Relaxed structures: Mg2PtGaO6

In Mg2PtGaO6, one Ga atom in 4 was replaced by Si, Ge or Cd. All runs used one cell of 40 atoms, in which the atoms and the lattice relaxed.

Mg2PtGaO6 (R3), relaxed in r2SCAN+D3(BJ):
{"group": "R3", "cell": {"a": 5.089, "c": 13.51}, "sites": [["Ga", "3a", 0, 0, 0.2073], ["Mg", "3a", 0, 0, 0.4934], ["Mg", "3a", 0, 0, 0.9995], ["O", "9b", 0.0356, 0.6836, 0.2725], ["O", "9b", 0.0417, 0.3511, 0.7738], ["Pt", "3a", 0, 0, 0.6979]]}

Mg2PtGaO6 (R3), relaxed in HSEsol:
{"group": "R3", "cell": {"a": 5.065, "c": 13.391}, "sites": [["Ga", "3a", 0, 0, 0.7929], ["Mg", "3a", 0, 0, 0.0017], ["Mg", "3a", 0, 0, 0.5083], ["O", "9b", 0.0151, 0.3765, 0.5594], ["O", "9b", 0.0192, 0.6464, 0.0599], ["Pt", "3a", 0, 0, 0.3022]]}

Mg2PtGaO6 (R3), relaxed in HSE06:
{"group": "R3", "cell": {"a": 5.097, "c": 13.511}, "sites": [["Ga", "3a", 0, 0, 0.7926], ["Mg", "3a", 0, 0, 0.0012], ["Mg", "3a", 0, 0, 0.508], ["O", "9b", 0.0148, 0.3756, 0.5596], ["O", "9b", 0.0194, 0.7057, 0.3933], ["Pt", "3a", 0, 0, 0.3023]]}

Si substituting for Ga in Mg2PtGaO6 (R3), 1 in 4, relaxed in r2SCAN:
{"group": "R3", "cell": {"a": 10.155, "c": 13.449}, "sites": [["Ga", "9b", 0.1668, 0.3336, 0.1261], ["Mg", "3a", 0, 0, 0.0037], ["Mg", "3a", 0, 0, 0.5064], ["Mg", "9b", 0.0017, 0.5012, 0.5064], ["Mg", "9b", 0.1681, 0.3372, 0.3349], ["O", "9b", 0.0176, 0.6744, 0.7264], ["O", "9b", 0.0183, 0.1616, 0.7316], ["O", "9b", 0.0193, 0.8441, 0.2264], ["O", "9b", 0.0217, 0.3441, 0.227], ["O", "9b", 0.1501, 0.1357, 0.8877], ["O", "9b", 0.1554, 0.6772, 0.2246], ["O", "9b", 0.157, 0.4797, 0.7279], ["O", "9b", 0.1573, 0.0064, 0.394], ["Pt", "3a", 0, 0, 0.3022], ["Pt", "9b", 0.0015, 0.501, 0.301], ["Si", "3a", 0, 0, 0.7968]]}

Si substituting for Ga in Mg2PtGaO6 (R3), 1 in 4, relaxed in PBEsol:
{"group": "R3", "cell": {"a": 10.179, "c": 13.419}, "sites": [["Ga", "9b", 0.1668, 0.3337, 0.1254], ["Mg", "3a", 0, 0, 0.0046], ["Mg", "3a", 0, 0, 0.5073], ["Mg", "9b", 0.0015, 0.5013, 0.5074], ["Mg", "9b", 0.168, 0.3371, 0.3352], ["O", "9b", 0.0181, 0.6752, 0.7263], ["O", "9b", 0.019, 0.1623, 0.7312], ["O", "9b", 0.0199, 0.845, 0.2264], ["O", "9b", 0.0221, 0.345, 0.2268], ["O", "9b", 0.1507, 0.1351, 0.8877], ["O", "9b", 0.1545, 0.6767, 0.2246], ["O", "9b", 0.1566, 0.0063, 0.3938], ["O", "9b", 0.1571, 0.4791, 0.7278], ["Pt", "3a", 0, 0, 0.3021], ["Pt", "9b", 0.0015, 0.501, 0.3009], ["Si", "3a", 0, 0, 0.7966]]}

Si substituting for Ga in Mg2PtGaO6 (R3), 1 in 4, relaxed in r2SCAN+D3(BJ):
{"group": "R3", "cell": {"a": 10.125, "c": 13.398}, "sites": [["Ga", "9b", 0.1667, 0.3335, 0.1262], ["Mg", "3a", 0, 0, 0.0038], ["Mg", "3a", 0, 0, 0.5065], ["Mg", "9b", 0.0018, 0.5013, 0.5064], ["Mg", "9b", 0.1681, 0.3373, 0.3349], ["O", "9b", 0.0173, 0.6743, 0.7264], ["O", "9b", 0.0181, 0.1616, 0.7315], ["O", "9b", 0.0191, 0.8438, 0.2264], ["O", "9b", 0.0215, 0.3438, 0.2269], ["O", "9b", 0.1501, 0.1358, 0.8876], ["O", "9b", 0.1556, 0.6772, 0.2245], ["O", "9b", 0.1573, 0.48, 0.728], ["O", "9b", 0.1574, 0.0062, 0.3941], ["Pt", "3a", 0, 0, 0.3022], ["Pt", "9b", 0.0015, 0.501, 0.3009], ["Si", "3a", 0, 0, 0.7969]]}

Si substituting for Ga in Mg2PtGaO6 (R3), 1 in 4, relaxed in HSEsol:
{"group": "R3", "cell": {"a": 10.076, "c": 13.282}, "sites": [["Ga", "9b", 0.1669, 0.3344, 0.1263], ["Mg", "3a", 0, 0, 0.0047], ["Mg", "3a", 0, 0, 0.5095], ["Mg", "9b", 0.0028, 0.5013, 0.5075], ["Mg", "9b", 0.1688, 0.3386, 0.3362], ["O", "9b", 0.0181, 0.8465, 0.2258], ["O", "9b", 0.0188, 0.6738, 0.7253], ["O", "9b", 0.0208, 0.1627, 0.7306], ["O", "9b", 0.0228, 0.3451, 0.2274], ["O", "9b", 0.1512, 0.1348, 0.8875], ["O", "9b", 0.1536, 0.6768, 0.2244], ["O", "9b", 0.1556, 0.4784, 0.7275], ["O", "9b", 0.1558, 0.0065, 0.3931], ["Pt", "3a", 0, 0, 0.3022], ["Pt", "9b", 0.0011, 0.5008, 0.3011], ["Si", "3a", 0, 0, 0.7976]]}

Si substituting for Ga in Mg2PtGaO6 (R3), 1 in 4, relaxed in HSE06:
{"group": "R3", "cell": {"a": 10.14, "c": 13.397}, "sites": [["Ga", "9b", 0.1671, 0.3356, 0.1258], ["Mg", "3a", 0, 0, 0.0042], ["Mg", "3a", 0, 0, 0.5098], ["Mg", "9b", 0.0032, 0.501, 0.5069], ["Mg", "9b", 0.1693, 0.3396, 0.3359], ["O", "9b", 0.0165, 0.8467, 0.2257], ["O", "9b", 0.0184, 0.6736, 0.7254], ["O", "9b", 0.0206, 0.1625, 0.7312], ["O", "9b", 0.0229, 0.3447, 0.2277], ["O", "9b", 0.151, 0.135, 0.8877], ["O", "9b", 0.1542, 0.6775, 0.2247], ["O", "9b", 0.1545, 0.0051, 0.3929], ["O", "9b", 0.1557, 0.4789, 0.7276], ["Pt", "3a", 0, 0, 0.3017], ["Pt", "9b", 0.0009, 0.5008, 0.3012], ["Si", "3a", 0, 0, 0.7976]]}

Ge substituting for Ga in Mg2PtGaO6 (R3), 1 in 4, relaxed in r2SCAN:
{"group": "R3", "cell": {"a": 10.194, "c": 13.528}, "sites": [["Ga", "9b", 0.1667, 0.8327, 0.1257], ["Ge", "3a", 0, 0, 0.7962], ["Mg", "3a", 0, 0, 0.0045], ["Mg", "3a", 0, 0, 0.5062], ["Mg", "9b", 0.1665, 0.8326, 0.3334], ["Mg", "9b", 0.1671, 0.335, 0.8396], ["O", "9b", 0.0171, 0.1699, 0.7297], ["O", "9b", 0.0181, 0.6756, 0.7269], ["O", "9b", 0.0205, 0.8453, 0.2262], ["O", "9b", 0.0219, 0.3449, 0.2267], ["O", "9b", 0.1529, 0.1421, 0.8911], ["O", "9b", 0.155, 0.6765, 0.2251], ["O", "9b", 0.157, 0.4801, 0.7279], ["O", "9b", 0.1573, 0.0076, 0.3938], ["Pt", "3a", 0, 0, 0.3022], ["Pt", "9b", 0.0009, 0.5004, 0.3013]]}

Ge substituting for Ga in Mg2PtGaO6 (R3), 1 in 4, relaxed in PBEsol:
{"group": "R3", "cell": {"a": 10.218, "c": 13.508}, "sites": [["Ga", "9b", 0.1667, 0.8326, 0.125], ["Ge", "3a", 0, 0, 0.7956], ["Mg", "3a", 0, 0, 0.0051], ["Mg", "3a", 0, 0, 0.507], ["Mg", "9b", 0.1664, 0.8326, 0.3334], ["Mg", "9b", 0.1673, 0.3352, 0.8405], ["O", "9b", 0.0177, 0.1711, 0.7294], ["O", "9b", 0.0186, 0.6764, 0.7269], ["O", "9b", 0.0211, 0.8463, 0.2262], ["O", "9b", 0.0223, 0.3458, 0.2266], ["O", "9b", 0.1536, 0.1419, 0.8915], ["O", "9b", 0.1542, 0.676, 0.2251], ["O", "9b", 0.1566, 0.0075, 0.3936], ["O", "9b", 0.1571, 0.4796, 0.7278], ["Pt", "3a", 0, 0, 0.3021], ["Pt", "9b", 0.0009, 0.5004, 0.3012]]}

Ge substituting for Ga in Mg2PtGaO6 (R3), 1 in 4, relaxed in r2SCAN+D3(BJ):
{"group": "R3", "cell": {"a": 10.164, "c": 13.479}, "sites": [["Ga", "9b", 0.1666, 0.8327, 0.1258], ["Ge", "3a", 0, 0, 0.7963], ["Mg", "3a", 0, 0, 0.0045], ["Mg", "3a", 0, 0, 0.5063], ["Mg", "9b", 0.1666, 0.8325, 0.3334], ["Mg", "9b", 0.1671, 0.3349, 0.8396], ["O", "9b", 0.0168, 0.1698, 0.7297], ["O", "9b", 0.0178, 0.6755, 0.727], ["O", "9b", 0.0203, 0.845, 0.2262], ["O", "9b", 0.0217, 0.3446, 0.2266], ["O", "9b", 0.1528, 0.1422, 0.8911], ["O", "9b", 0.1552, 0.6765, 0.225], ["O", "9b", 0.1573, 0.4804, 0.728], ["O", "9b", 0.1573, 0.0073, 0.3939], ["Pt", "3a", 0, 0, 0.3023], ["Pt", "9b", 0.0008, 0.5004, 0.3012]]}

Ge substituting for Ga in Mg2PtGaO6 (R3), 1 in 4, relaxed in HSEsol:
{"group": "R3", "cell": {"a": 10.113, "c": 13.363}, "sites": [["Ga", "9b", 0.1667, 0.8327, 0.126], ["Ge", "3a", 0, 0, 0.7967], ["Mg", "3a", 0, 0, 0.0053], ["Mg", "3a", 0, 0, 0.5087], ["Mg", "9b", 0.1665, 0.3343, 0.8408], ["Mg", "9b", 0.1669, 0.8321, 0.3345], ["O", "9b", 0.0189, 0.1701, 0.7289], ["O", "9b", 0.0196, 0.6754, 0.7259], ["O", "9b", 0.0201, 0.8472, 0.2259], ["O", "9b", 0.0227, 0.3462, 0.227], ["O", "9b", 0.1531, 0.6755, 0.2247], ["O", "9b", 0.1537, 0.1412, 0.8909], ["O", "9b", 0.1558, 0.4786, 0.7274], ["O", "9b", 0.1568, 0.0085, 0.3929], ["Pt", "3a", 0, 0, 0.3025], ["Pt", "9b", 0.0007, 0.5003, 0.3013]]}

Ge substituting for Ga in Mg2PtGaO6 (R3), 1 in 4, relaxed in HSE06:
{"group": "R3", "cell": {"a": 10.176, "c": 13.479}, "sites": [["Ga", "9b", 0.1667, 0.8325, 0.1257], ["Ge", "3a", 0, 0, 0.7967], ["Mg", "3a", 0, 0, 0.0048], ["Mg", "3a", 0, 0, 0.5087], ["Mg", "9b", 0.1662, 0.3341, 0.8404], ["Mg", "9b", 0.1669, 0.8319, 0.3341], ["O", "9b", 0.0186, 0.1701, 0.7291], ["O", "9b", 0.0194, 0.6756, 0.7259], ["O", "9b", 0.0194, 0.847, 0.2262], ["O", "9b", 0.0225, 0.3459, 0.2273], ["O", "9b", 0.1533, 0.6755, 0.2249], ["O", "9b", 0.1536, 0.1415, 0.891], ["O", "9b", 0.1562, 0.4788, 0.7275], ["O", "9b", 0.1565, 0.0078, 0.3929], ["Pt", "3a", 0, 0, 0.3026], ["Pt", "9b", 0.0006, 0.5002, 0.3013]]}

Cd substituting for Ga in Mg2PtGaO6 (R3), 1 in 4, relaxed in r2SCAN:
{"group": "R3", "cell": {"a": 10.278, "c": 13.701}, "sites": [["Cd", "3a", 0, 0, 0.7883], ["Ga", "9b", 0.0006, 0.5011, 0.7904], ["Mg", "3a", 0, 0, 0.0008], ["Mg", "3a", 0, 0, 0.5043], ["Mg", "9b", 0.0058, 0.5042, 0.9974], ["Mg", "9b", 0.1688, 0.3396, 0.8395], ["O", "9b", 0.0173, 0.1954, 0.7255], ["O", "9b", 0.0182, 0.6807, 0.7299], ["O", "9b", 0.021, 0.3465, 0.2247], ["O", "9b", 0.0235, 0.8471, 0.2254], ["O", "9b", 0.1549, 0.6738, 0.2288], ["O", "9b", 0.1575, 0.0116, 0.3935], ["O", "9b", 0.1597, 0.4857, 0.7267], ["O", "9b", 0.1623, 0.1577, 0.9014], ["Pt", "3a", 0, 0, 0.3013], ["Pt", "9b", 0.1665, 0.3347, 0.6354]]}

Cd substituting for Ga in Mg2PtGaO6 (R3), 1 in 4, relaxed in PBEsol:
{"group": "R3", "cell": {"a": 10.297, "c": 13.673}, "sites": [["Cd", "3a", 0, 0, 0.7876], ["Ga", "9b", 0.0005, 0.501, 0.7899], ["Mg", "3a", 0, 0, 0.0004], ["Mg", "3a", 0, 0, 0.5054], ["Mg", "9b", 0.0054, 0.5041, 0.9978], ["Mg", "9b", 0.1685, 0.3392, 0.8403], ["O", "9b", 0.0176, 0.1954, 0.7256], ["O", "9b", 0.0189, 0.6813, 0.7298], ["O", "9b", 0.0213, 0.3474, 0.2248], ["O", "9b", 0.0237, 0.8481, 0.2254], ["O", "9b", 0.1539, 0.6734, 0.2288], ["O", "9b", 0.1567, 0.0112, 0.3934], ["O", "9b", 0.1598, 0.4852, 0.7265], ["O", "9b", 0.1627, 0.1571, 0.9011], ["Pt", "3a", 0, 0, 0.3013], ["Pt", "9b", 0.1666, 0.3348, 0.6355]]}

Cd substituting for Ga in Mg2PtGaO6 (R3), 1 in 4, relaxed in r2SCAN+D3(BJ):
{"group": "R3", "cell": {"a": 10.246, "c": 13.646}, "sites": [["Cd", "3a", 0, 0, 0.7882], ["Ga", "9b", 0.0005, 0.5011, 0.7906], ["Mg", "3a", 0, 0, 0.0008], ["Mg", "3a", 0, 0, 0.5043], ["Mg", "9b", 0.0058, 0.5043, 0.9975], ["Mg", "9b", 0.1686, 0.3396, 0.8395], ["O", "9b", 0.017, 0.1954, 0.7258], ["O", "9b", 0.0179, 0.6807, 0.73], ["O", "9b", 0.021, 0.3463, 0.2247], ["O", "9b", 0.0233, 0.8469, 0.2252], ["O", "9b", 0.1553, 0.6741, 0.2287], ["O", "9b", 0.1575, 0.0114, 0.3935], ["O", "9b", 0.1598, 0.486, 0.7268], ["O", "9b", 0.1621, 0.1579, 0.9013], ["Pt", "3a", 0, 0, 0.3012], ["Pt", "9b", 0.1665, 0.3347, 0.6354]]}

Cd substituting for Ga in Mg2PtGaO6 (R3), 1 in 4, relaxed in HSEsol:
{"group": "R3", "cell": {"a": 10.202, "c": 13.54}, "sites": [["Cd", "3a", 0, 0, 0.7886], ["Ga", "9b", 0.001, 0.502, 0.7901], ["Mg", "3a", 0, 0, 0.0038], ["Mg", "3a", 0, 0, 0.5024], ["Mg", "9b", 0.0072, 0.504, 0.9984], ["Mg", "9b", 0.1705, 0.3428, 0.8414], ["O", "9b", 0.0191, 0.6831, 0.7299], ["O", "9b", 0.0201, 0.1962, 0.7254], ["O", "9b", 0.0216, 0.3502, 0.2238], ["O", "9b", 0.027, 0.8484, 0.2247], ["O", "9b", 0.1548, 0.6725, 0.2291], ["O", "9b", 0.1582, 0.4839, 0.7255], ["O", "9b", 0.1583, 0.0148, 0.3923], ["O", "9b", 0.1643, 0.1586, 0.9033], ["Pt", "3a", 0, 0, 0.3001], ["Pt", "9b", 0.1664, 0.3338, 0.6348]]}

Cd substituting for Ga in Mg2PtGaO6 (R3), 1 in 4, relaxed in HSE06:
{"group": "R3", "cell": {"a": 10.28, "c": 13.698}, "sites": [["Cd", "3a", 0, 0, 0.7874], ["Ga", "9b", 0.0065, 0.5006, 0.7871], ["Mg", "3a", 0, 0, 0.0022], ["Mg", "3a", 0, 0, 0.4982], ["Mg", "9b", 0.0105, 0.5044, 0.9973], ["Mg", "9b", 0.1705, 0.8287, 0.8427], ["O", "9b", 0.0159, 0.6805, 0.7307], ["O", "9b", 0.0193, 0.1983, 0.7252], ["O", "9b", 0.0222, 0.3475, 0.2244], ["O", "9b", 0.0277, 0.847, 0.224], ["O", "9b", 0.1567, 0.6672, 0.2335], ["O", "9b", 0.1585, 0.0163, 0.3933], ["O", "9b", 0.1622, 0.4836, 0.7252], ["O", "9b", 0.1675, 0.1566, 0.9026], ["Pt", "3a", 0, 0, 0.2993], ["Pt", "9b", 0.0026, 0.5016, 0.3021]]}
